Computed properties of LiAg4Zn4 (I4/mmm)

This crystal was derived from AuAg4Zn4 (I4/mmm) by replacing Au by Li.

r2SCAN: meta-GGA DFT (our DFT code), gave the structure
HSE06: hybrid DFT (our DFT code), relaxed for itself
PBEsol: plane-wave DFT (our DFT code), relaxed for itself

Computing times, on virtual CPUs of a shared AMD EPYC server
Method | k-points | One run
r2SCAN (our DFT code) | 9×9×9 | 83 s on 1 CPU
PBEsol (our DFT code) | 9×9×9 | 72 s on 1 CPU
HSE06 (our DFT code) | 9×9×9 | 49 s on 16 CPUs
HISS (our DFT code) | 9×9×9 | 44 s on 16 CPUs
One run is the wall time to compute the 9-atom cell from scratch, at fixed geometry with those k-points, plus any analysis of its bands, orbitals and charges, which differs between methods.

HSE06 tends to make a metal's bands too wide and its moments too large, so a GGA is often nearer to measurement. The density of states is a broadened average over interpolated bands, and can be 20% or more from the value at the Fermi level itself.

The crystal is tetragonal (I4/mmm). Its primitive cell in JSON:
{"lattice_angstrom": [[0.0, 0.0, -4.0218], [4.1423, -4.1423, -2.0109], [-4.1423, -4.1423, 2.0109]], "species": ["Zn", "Zn", "Zn", "Zn", "Ag", "Ag", "Ag", "Ag", "Li"], "fractional": [[0.665, 0.0, 0.3301], [0.335, 0.0, 0.6699], [0.335, 0.3301, 0.0], [0.665, 0.6699, 0.0], [0.6797, 0.3203, 0.6797], [0.3203, 0.6797, 0.3203], [0.0, 0.6797, 0.6797], [0.0, 0.3203, 0.3203], [0.0, 0.0, 0.0]]}

Property | Method and value
Formation energy (eV/atom) | r2SCAN gives −0.080, HSE06 gives −0.100, PBEsol gives −0.106
Volume per atom (Å³) | r2SCAN gives 15.34, HSE06 gives 15.88, PBEsol gives 14.95
Bulk modulus (GPa) | r2SCAN gives 90, PBEsol gives 97
Density of states at E_F (states/eV per atom) | r2SCAN gives 0.25, HSE06 gives 0.23, PBEsol gives 0.25
Shear modulus (GPa) | r2SCAN gives 28, PBEsol gives 28
Debye temperature from elasticity (K) | r2SCAN gives 247, PBEsol gives 243

It has no band gap in r2SCAN. It has none in HSE06 or HISS either. Local-orbital LDA in the program SIESTA has no result, as it relaxes the crystal to another structure.

At 0 K, PBEsol finds no imaginary vibration at the zone centre.